Relaxed structures: Ba4Nb2O9

In Ba4Nb2O9, every Ba atom was replaced by Mg, Ca or Pb. Each began in the structure of Ba4Nb2O9, and the atoms and the lattice relaxed within its symmetry.

Ba4Nb2O9 (P63/m), relaxed in HSE06 (VASP):
{"group": "P6_3/m", "cell": {"a": 6.075, "c": 16.505}, "sites": [["Ba", "2a", 0, 0, 0.25], ["Ba", "2b", 0, 0, 0], ["Ba", "4f", "1/3", "2/3", 0.1358], ["Nb", "4f", "1/3", "2/3", 0.6591], ["O", "6h", 0.0452, 0.5738, 0.75], ["O", "12i", 0.1087, 0.3578, 0.6086]]}

Mg4Nb2O9 (P63/m), unstable to distortion according to a learned potential, relaxed in PBEsol (Quantum ESPRESSO):
{"group": "P6_3/m", "cell": {"a": 5.219, "c": 14.063}, "sites": [["Mg", "2a", 0, 0, 0.25], ["Mg", "2b", 0, 0, 0], ["Mg", "4f", "1/3", "2/3", 0.1512], ["Nb", "4f", "1/3", "2/3", 0.6402], ["O", "6h", 0.0145, 0.6238, 0.75], ["O", "12i", 0.0142, 0.3275, 0.5901]]}

Ca4Nb2O9 (P63/m), relaxed in r2SCAN (VASP):
{"group": "P6_3/m", "cell": {"a": 5.666, "c": 15.036}, "sites": [["Ca", "2a", 0, 0, 0.25], ["Ca", "2b", 0, 0, 0], ["Ca", "4f", "1/3", "2/3", 0.1438], ["Nb", "4f", "1/3", "2/3", 0.6494], ["O", "6h", 0.0305, 0.6033, 0.75], ["O", "12i", 0.0585, 0.3439, 0.5983]]}

Pb4Nb2O9 (P63/m), relaxed in PBEsol (Quantum ESPRESSO):
{"group": "P6_3/m", "cell": {"a": 5.901, "c": 15.826}, "sites": [["Nb", "4f", "1/3", "2/3", 0.654], ["O", "6h", 0.0376, 0.5903, 0.75], ["O", "12i", 0.0873, 0.35, 0.6043], ["Pb", "2a", 0, 0, 0.25], ["Pb", "2b", 0, 0, 0], ["Pb", "4f", "1/3", "2/3", 0.1412]]}

Pb4Nb2O9 (P63/m), relaxed in r2SCAN (VASP):
{"group": "P6_3/m", "cell": {"a": 5.928, "c": 15.921}, "sites": [["Nb", "4f", "1/3", "2/3", 0.654], ["O", "6h", 0.0354, 0.5857, 0.75], ["O", "12i", 0.0917, 0.3501, 0.6049], ["Pb", "2a", 0, 0, 0.25], ["Pb", "2b", 0, 0, 0], ["Pb", "4f", "1/3", "2/3", 0.1405]]}

Pb4Nb2O9 (P63/m), held on the lattice of Ba4Nb2O9, relaxed in HSE06 (VASP):
{"group": "P6_3/m", "cell": {"a": 6.076, "c": 16.497}, "sites": [["Nb", "4f", "1/3", "2/3", 0.6555], ["O", "6h", 0.0461, 0.599, 0.75], ["O", "12i", 0.0918, 0.3615, 0.6072], ["Pb", "2a", 0, 0, 0.25], ["Pb", "2b", 0, 0, 0], ["Pb", "4f", "1/3", "2/3", 0.1466]]}

Pb4Nb2O9 (P63/m), held on the lattice of Ba4Nb2O9, relaxed in PBEsol (Quantum ESPRESSO):
{"group": "P6_3/m", "cell": {"a": 6.053, "c": 16.516}, "sites": [["Nb", "4f", "1/3", "2/3", 0.6555], ["O", "6h", 0.0457, 0.6002, 0.75], ["O", "12i", 0.0886, 0.3581, 0.6071], ["Pb", "2a", 0, 0, 0.25], ["Pb", "2b", 0, 0, 0], ["Pb", "4f", "1/3", "2/3", 0.1477]]}

Pb4Nb2O9 (P63/m), held on the lattice of Ba4Nb2O9, relaxed in r2SCAN (VASP):
{"group": "P6_3/m", "cell": {"a": 6.089, "c": 16.533}, "sites": [["Nb", "4f", "1/3", "2/3", 0.6551], ["O", "6h", 0.0433, 0.5958, 0.75], ["O", "12i", 0.0926, 0.3585, 0.6072], ["Pb", "2a", 0, 0, 0.25], ["Pb", "2b", 0, 0, 0], ["Pb", "4f", "1/3", "2/3", 0.1465]]}
